Relaxed structures: Zr3TiRh4

Films of Zr3TiRh4 with (110) faces were cut to different thicknesses. Each has the bulk's composition, and bare surfaces. The in-plane lattice was held at the bulk's, and all atoms relaxed.

Zr3TiRh4 (P4/mmm), relaxed in PBEsol:
{"group": "P4/mmm", "cell": {"a": 3.089, "c": 13.799}, "sites": [["Rh", "2h", 0.5, 0.5, 0.1264], ["Rh", "2h", 0.5, 0.5, 0.393], ["Ti", "1b", 0, 0, 0.5], ["Zr", "1a", 0, 0, 0], ["Zr", "2g", 0, 0, 0.2574]]}

The (110) surface of Zr3TiRh4 (P4/mmm), 4.4 Å film, relaxed in r2SCAN:
16
Lattice="13.8799 0 0 0 4.4069 0 0 0 15.2052" pbc="T T F"
Zr 0 2.203 6.426
Zr 3.537 2.203 6.427
Zr 10.343 2.203 6.427
Ti 6.94 2.203 6.563
Rh 1.774 0 6.718
Rh 5.338 0 6.727
Rh 8.542 0 6.727
Rh 12.106 0 6.718
Rh 1.774 2.203 8.488
Rh 5.338 2.203 8.479
Rh 8.542 2.203 8.479
Rh 12.106 2.203 8.488
Ti 6.94 0 8.642
Zr 0 0 8.78
Zr 3.537 0 8.778
Zr 10.343 0 8.778

The (110) surface of Zr3TiRh4 (P4/mmm), 4.4 Å film, relaxed in PBEsol:
16
Lattice="13.8007 0 0 0 4.3686 0 0 0 15.2052" pbc="T T F"
Zr 0 2.184 6.432
Zr 3.519 2.184 6.432
Zr 10.282 2.184 6.432
Ti 6.9 2.184 6.566
Rh 1.764 0 6.727
Rh 5.3 0 6.734
Rh 8.501 0 6.734
Rh 12.037 0 6.727
Rh 1.764 2.184 8.478
Rh 5.3 2.184 8.471
Rh 8.501 2.184 8.471
Rh 12.037 2.184 8.478
Ti 6.9 0 8.64
Zr 0 0 8.773
Zr 3.519 0 8.773
Zr 10.282 0 8.773

The (110) surface of Zr3TiRh4 (P4/mmm), 6.6 Å film, relaxed in r2SCAN:
24
Lattice="13.8799 0 0 0 4.4069 0 0 0 17.4105" pbc="T T F"
Zr 0 2.203 6.34
Zr 3.526 2.203 6.318
Zr 10.354 2.203 6.318
Ti 6.94 2.203 6.512
Rh 1.77 0 6.676
Rh 5.365 0 6.711
Rh 8.514 0 6.711
Rh 12.11 0 6.676
Zr 0 0 8.705
Zr 3.584 0 8.705
Ti 6.94 0 8.705
Zr 10.296 0 8.705
Rh 1.94 2.203 8.705
Rh 5.409 2.203 8.705
Rh 8.471 2.203 8.705
Rh 11.94 2.203 8.705
Rh 1.77 0 10.735
Rh 5.365 0 10.699
Rh 8.514 0 10.699
Rh 12.11 0 10.735
Ti 6.94 2.203 10.899
Zr 0 2.203 11.071
Zr 3.526 2.203 11.092
Zr 10.354 2.203 11.092

The (110) surface of Zr3TiRh4 (P4/mmm), 6.6 Å film, relaxed in PBEsol:
24
Lattice="13.8007 0 0 0 4.3686 0 0 0 17.4105" pbc="T T F"
Zr 3.506 2.184 6.349
Zr 10.294 2.184 6.349
Zr 0 2.184 6.356
Ti 6.9 2.184 6.533
Rh 1.768 0 6.685
Rh 5.328 0 6.724
Rh 8.472 0 6.724
Rh 12.033 0 6.685
Zr 0 0 8.705
Zr 3.55 0 8.705
Ti 6.9 0 8.705
Zr 10.251 0 8.705
Rh 1.843 2.184 8.705
Rh 5.366 2.184 8.705
Rh 8.435 2.184 8.705
Rh 11.958 2.184 8.705
Rh 1.768 0 10.725
Rh 5.328 0 10.686
Rh 8.472 0 10.686
Rh 12.033 0 10.725
Ti 6.9 2.184 10.878
Zr 0 2.184 11.054
Zr 3.506 2.184 11.061
Zr 10.294 2.184 11.061

The (110) surface of Zr3TiRh4 (P4/mmm), 8.8 Å film, relaxed in r2SCAN:
32
Lattice="13.8799 0 0 0 4.4069 0 0 0 19.6157" pbc="T T F"
Zr 0 2.203 6.277
Zr 3.531 2.203 6.298
Zr 10.349 2.203 6.298
Ti 6.94 2.203 6.528
Rh 1.777 0 6.647
Rh 12.103 0 6.647
Rh 5.369 0 6.74
Rh 8.511 0 6.74
Zr 0 0 8.647
Zr 3.55 0 8.651
Ti 6.94 0 8.702
Zr 10.33 0 8.651
Rh 1.779 2.203 8.662
Rh 5.394 2.203 8.716
Rh 8.486 2.203 8.716
Rh 12.101 2.203 8.662
Rh 5.394 0 10.899
Rh 8.486 0 10.899
Ti 6.94 2.203 10.914
Rh 1.779 0 10.954
Rh 12.101 0 10.954
Zr 0 2.203 10.969
Zr 3.55 2.203 10.965
Zr 10.33 2.203 10.965
Rh 5.369 2.203 12.876
Rh 8.511 2.203 12.876
Rh 1.777 2.203 12.969
Rh 12.103 2.203 12.969
Ti 6.94 0 13.087
Zr 0 0 13.339
Zr 3.531 0 13.318
Zr 10.349 0 13.318

The (110) surface of Zr3TiRh4 (P4/mmm), 8.8 Å film, relaxed in PBEsol:
32
Lattice="13.8007 0 0 0 4.3686 0 0 0 19.6157" pbc="T T F"
Zr 0 2.184 6.312
Zr 3.518 2.184 6.375
Zr 10.283 2.184 6.375
Ti 6.9 2.184 6.56
Rh 1.76 0 6.656
Rh 12.041 0 6.656
Rh 5.337 0 6.756
Rh 8.463 0 6.756
Zr 0 0 8.657
Zr 3.521 0 8.684
Ti 6.9 0 8.717
Zr 10.28 0 8.684
Rh 1.724 2.184 8.651
Rh 5.369 2.184 8.72
Rh 8.431 2.184 8.72
Rh 12.077 2.184 8.651
Rh 5.369 0 10.896
Rh 8.431 0 10.896
Zr 3.521 2.184 10.932
Ti 6.9 2.184 10.899
Zr 10.28 2.184 10.932
Rh 1.724 0 10.965
Rh 12.077 0 10.965
Zr 0 2.184 10.959
Rh 5.337 2.184 12.859
Rh 8.463 2.184 12.859
Rh 1.76 2.184 12.96
Rh 12.041 2.184 12.96
Ti 6.9 0 13.055
Zr 3.518 0 13.241
Zr 10.283 0 13.241
Zr 0 0 13.304

The (110) surface of Zr3TiRh4 (P4/mmm), 11.0 Å film, relaxed in r2SCAN:
40
Lattice="13.8799 0 0 0 4.4069 0 0 0 21.8209" pbc="T T F"
Zr 0 2.203 6.215
Zr 3.521 2.203 6.335
Zr 10.358 2.203 6.335
Rh 1.778 0 6.597
Rh 12.102 0 6.597
Ti 6.94 2.203 6.556
Rh 5.367 0 6.757
Rh 8.513 0 6.757
Zr 0 0 8.586
Rh 1.71 2.203 8.623
Rh 12.17 2.203 8.623
Zr 3.533 0 8.669
Ti 6.94 0 8.708
Zr 10.347 0 8.669
Rh 5.425 2.203 8.767
Rh 8.455 2.203 8.767
Rh 1.711 0 10.91
Rh 5.393 0 10.91
Rh 8.487 0 10.91
Rh 12.169 0 10.91
Zr 0 2.203 10.91
Zr 3.528 2.203 10.91
Ti 6.94 2.203 10.91
Zr 10.352 2.203 10.91
Ti 6.94 0 13.112
Rh 5.425 2.203 13.054
Rh 8.455 2.203 13.054
Zr 0 0 13.235
Zr 3.533 0 13.152
Zr 10.347 0 13.152
Rh 1.71 2.203 13.198
Rh 12.17 2.203 13.198
Rh 5.367 0 15.064
Rh 8.513 0 15.064
Rh 1.778 0 15.223
Rh 12.102 0 15.223
Ti 6.94 2.203 15.265
Zr 3.521 2.203 15.486
Zr 10.358 2.203 15.486
Zr 0 2.203 15.606

The (110) surface of Zr3TiRh4 (P4/mmm), 11.0 Å film, relaxed in PBEsol:
40
Lattice="13.8007 0 0 0 4.3686 0 0 0 21.8209" pbc="T T F"
Zr 0 2.184 6.251
Zr 3.508 2.184 6.428
Zr 10.292 2.184 6.428
Rh 1.763 0 6.622
Rh 12.038 0 6.622
Ti 6.9 2.184 6.592
Rh 5.333 0 6.793
Rh 8.468 0 6.793
Zr 0 0 8.603
Rh 1.663 2.184 8.616
Rh 12.137 2.184 8.616
Zr 3.502 0 8.725
Ti 6.9 0 8.732
Zr 10.299 0 8.725
Rh 5.4 2.184 8.781
Rh 8.401 2.184 8.781
Rh 1.67 0 10.91
Rh 5.379 0 10.91
Rh 8.422 0 10.91
Rh 12.131 0 10.91
Zr 0 2.184 10.91
Zr 3.501 2.184 10.91
Ti 6.9 2.184 10.91
Zr 10.3 2.184 10.91
Rh 5.4 2.184 13.04
Rh 8.401 2.184 13.04
Zr 3.502 0 13.096
Ti 6.9 0 13.089
Zr 10.299 0 13.096
Zr 0 0 13.218
Rh 1.663 2.184 13.205
Rh 12.137 2.184 13.205
Rh 5.333 0 15.028
Rh 8.468 0 15.028
Rh 1.763 0 15.199
Rh 12.038 0 15.199
Ti 6.9 2.184 15.229
Zr 3.508 2.184 15.392
Zr 10.292 2.184 15.392
Zr 0 2.184 15.57
